Relaxed structures: ZnO

In ZnO, a fraction x of the Zn atoms was replaced by Cd. Every composition used one cell of 12 atoms with 6 of these sites, and the atoms and the lattice relaxed.

ZnO (P63mc), relaxed in r2SCAN (our DFT code):
{"group": "P6_3mc", "cell": {"a": 3.235, "c": 5.211}, "sites": [["O", "2b", "1/3", "2/3", 0.3793], ["Zn", "2b", "1/3", "2/3", 0.9997]]}

ZnO (P63mc), relaxed in r2SCAN+SOC (our DFT code):
{"group": "P6_3mc", "cell": {"a": 3.235, "c": 5.211}, "sites": [["O", "2b", "1/3", "2/3", 0.3793], ["Zn", "2b", "1/3", "2/3", 0.9997]]}

ZnO (P63mc), relaxed in B1WC (VASP):
{"group": "P6_3mc", "cell": {"a": 3.226, "c": 5.193}, "sites": [["O", "2b", "1/3", "2/3", 0.3794], ["Zn", "2b", "1/3", "2/3", 0.9996]]}

ZnO (P63mc), relaxed in WC (SIESTA):
{"group": "P6_3mc", "cell": {"a": 3.227, "c": 5.191}, "sites": [["O", "2b", "1/3", "2/3", 0.621], ["Zn", "2b", "1/3", "2/3", 0]]}

Zn2CdO3 (Cmc21), relaxed in r2SCAN (our DFT code):
{"group": "Cmc2_1", "cell": {"a": 10.118, "b": 5.832, "c": 5.327}, "sites": [["Cd", "4a", 0, 0.3231, 0.4924], ["O", "4a", 0, 0.3062, 0.9116], ["O", "8b", 0.1817, 0.1513, 0.3684], ["Zn", "8b", 0.1709, 0.1638, 0.9981]]}

Zn2CdO3 (Cmc21), relaxed in PBEsol (our DFT code):
{"group": "Cmc2_1", "cell": {"a": 10.082, "b": 5.816, "c": 5.333}, "sites": [["Cd", "4a", 0, 0.3239, 0.4936], ["O", "4a", 0, 0.3066, 0.9099], ["O", "8b", 0.1813, 0.152, 0.3681], ["Zn", "8b", 0.1708, 0.1635, 0.9986]]}

Zn2CdO3 (Cmc21), relaxed in r2SCAN+SOC (our DFT code):
{"group": "Cmc2_1", "cell": {"a": 10.117, "b": 5.831, "c": 5.328}, "sites": [["Cd", "4a", 0, 0.3232, 0.4922], ["O", "4a", 0, 0.3061, 0.9114], ["O", "8b", 0.1817, 0.1514, 0.3684], ["Zn", "8b", 0.1709, 0.1638, 0.9982]]}

Zn2CdO3 (Cmc21), relaxed in B1WC (VASP):
{"group": "Cmc2_1", "cell": {"a": 10.076, "b": 5.81, "c": 5.315}, "sites": [["Cd", "4a", 0, 0.3234, 0.4931], ["O", "4a", 0, 0.3069, 0.9105], ["O", "8b", 0.1813, 0.1517, 0.3684], ["Zn", "8b", 0.1709, 0.1638, 0.9983]]}

ZnCdO2 (Cm), relaxed in r2SCAN (our DFT code):
{"group": "Cm", "cell": {"a": 5.951, "b": 10.287, "c": 5.425, "beta": 90.01}, "sites": [["Cd", "2a", 0.0105, 0, 0.0075], ["Cd", "4b", 0.3267, 0.3288, 0.5036], ["O", "2a", 0.0245, 0, 0.5975], ["O", "2a", 0.3645, 0, 0.1365], ["O", "4b", 0.3201, 0.3195, 0.0942], ["O", "4b", 0.4855, 0.1529, 0.6411], ["Zn", "2a", 0.3407, 0, 0.5009], ["Zn", "4b", 0.4976, 0.1627, 0.0028]]}

ZnCdO2 (Cm), relaxed in PBEsol (our DFT code):
{"group": "Cm", "cell": {"a": 5.925, "b": 10.251, "c": 5.431, "beta": 90.01}, "sites": [["Cd", "2a", 0.1763, 0.5, 0.9933], ["Cd", "4b", 0.4941, 0.1711, 0.4977], ["O", "2a", 0.03, 0, 0.8633], ["O", "2a", 0.191, 0.5, 0.4006], ["O", "4b", 0.1528, 0.1532, 0.3586], ["O", "4b", 0.4868, 0.1802, 0.9046], ["Zn", "2a", 0.0075, 0, 0.4997], ["Zn", "4b", 0.1639, 0.1628, 0.9976]]}

ZnCdO2 (Cm), relaxed in r2SCAN+SOC (our DFT code):
{"group": "Cm", "cell": {"a": 5.95, "b": 10.285, "c": 5.425, "beta": 90.01}, "sites": [["Cd", "2a", 0.3229, 0, 0.9926], ["Cd", "4b", 0.0066, 0.3288, 0.4964], ["O", "2a", 0.3088, 0, 0.4025], ["O", "2a", 0.4689, 0.5, 0.8636], ["O", "4b", 0.0132, 0.3195, 0.9057], ["O", "4b", 0.3478, 0.3471, 0.3588], ["Zn", "2a", 0.4927, 0.5, 0.4992], ["Zn", "4b", 0.3357, 0.3373, 0.9971]]}

ZnCdO2 (Cm), relaxed in B1WC (VASP):
{"group": "Cm", "cell": {"a": 5.923, "b": 10.239, "c": 5.414, "beta": 90.0}, "sites": [["Cd", "2a", 0.4899, 0.5, 0.0069], ["Cd", "4b", 0.173, 0.1711, 0.503], ["O", "2a", 0.1366, 0.5, 0.1365], ["O", "2a", 0.4759, 0.5, 0.5986], ["O", "4b", 0.014, 0.3468, 0.6409], ["O", "4b", 0.1797, 0.1801, 0.0953], ["Zn", "2a", 0.1594, 0.5, 0.5006], ["Zn", "4b", 0.0025, 0.3373, 0.0025]]}

ZnCdO2 (Cm), relaxed in HSE06 (our DFT code):
{"group": "Cm", "cell": {"a": 5.96, "b": 10.301, "c": 5.449, "beta": 90.01}, "sites": [["Cd", "2a", 0.3236, 0, 0.9935], ["Cd", "4b", 0.0059, 0.3291, 0.4967], ["O", "2a", 0.31, 0, 0.4006], ["O", "2a", 0.4712, 0.5, 0.8641], ["O", "4b", 0.0126, 0.3203, 0.9034], ["O", "4b", 0.3467, 0.3462, 0.3603], ["Zn", "2a", 0.493, 0.5, 0.4988], ["Zn", "4b", 0.3358, 0.3372, 0.9981]]}

ZnCdO2 (Cm), relaxed in WC (SIESTA):
{"group": "Cm", "cell": {"a": 5.942, "b": 10.284, "c": 5.356, "beta": 90.19}, "sites": [["Cd", "2a", 0.0123, 0, 0.011], ["Cd", "4b", 0.325, 0.329, 0.5053], ["O", "2a", 0.0228, 0, 0.5964], ["O", "2a", 0.3665, 0, 0.1342], ["O", "4b", 0.322, 0.32, 0.0925], ["O", "4b", 0.484, 0.1531, 0.6389], ["Zn", "2a", 0.3387, 0, 0.5015], ["Zn", "4b", 0.4988, 0.1632, 0.0048]]}

ZnCd5O6 (P31m), relaxed in r2SCAN (our DFT code):
{"group": "P31m", "cell": {"a": 6.177, "c": 5.601}, "sites": [["Cd", "2b", "1/3", "2/3", 0.5072], ["Cd", "3c", 0, 0.3244, 0.003], ["O", "1a", 0, 0, 0.1529], ["O", "2b", "1/3", "2/3", 0.1123], ["O", "3c", 0, 0.3071, 0.6073], ["Zn", "1a", 0, 0, 0.5034]]}

ZnCd5O6 (P31m), relaxed in r2SCAN+SOC (our DFT code):
{"group": "P31m", "cell": {"a": 6.176, "c": 5.6}, "sites": [["Cd", "2b", "1/3", "2/3", 0.5073], ["Cd", "3c", 0, 0.3244, 0.003], ["O", "1a", 0, 0, 0.1528], ["O", "2b", "1/3", "2/3", 0.1123], ["O", "3c", 0, 0.3071, 0.6072], ["Zn", "1a", 0, 0, 0.5034]]}

ZnCd5O6 (P31m), relaxed in B1WC (VASP):
{"group": "P31m", "cell": {"a": 6.142, "c": 5.594}, "sites": [["Cd", "2b", "1/3", "2/3", 0.5062], ["Cd", "3c", 0, 0.3245, 0.0022], ["O", "1a", 0, 0, 0.1528], ["O", "2b", "1/3", "2/3", 0.113], ["O", "3c", 0, 0.3079, 0.6084], ["Zn", "1a", 0, 0, 0.5032]]}

ZnCd5O6 (P31m), relaxed in HSE06 (our DFT code):
{"group": "P31m", "cell": {"a": 6.172, "c": 5.633}, "sites": [["Cd", "2b", "1/3", "2/3", 0.4947], ["Cd", "3c", 0, 0.6751, 0.9977], ["O", "1a", 0, 0, 0.8487], ["O", "2b", "1/3", "2/3", 0.8866], ["O", "3c", 0, 0.6912, 0.3906], ["Zn", "1a", 0, 0, 0.4978]]}

CdO (P63mc), relaxed in r2SCAN (our DFT code):
{"group": "P6_3mc", "cell": {"a": 3.652, "c": 5.627}, "sites": [["Cd", "2b", "1/3", "2/3", 0.5078], ["O", "2b", "1/3", "2/3", 0.1132]]}

CdO (P63mc), relaxed in r2SCAN+SOC (our DFT code):
{"group": "P6_3mc", "cell": {"a": 3.651, "c": 5.627}, "sites": [["Cd", "2b", "1/3", "2/3", 0.5078], ["O", "2b", "1/3", "2/3", 0.1132]]}

CdO (P63mc), relaxed in B1WC (VASP):
{"group": "P6_3mc", "cell": {"a": 3.624, "c": 5.648}, "sites": [["Cd", "2b", "1/3", "2/3", 0.9943], ["O", "2b", "1/3", "2/3", 0.3847]]}
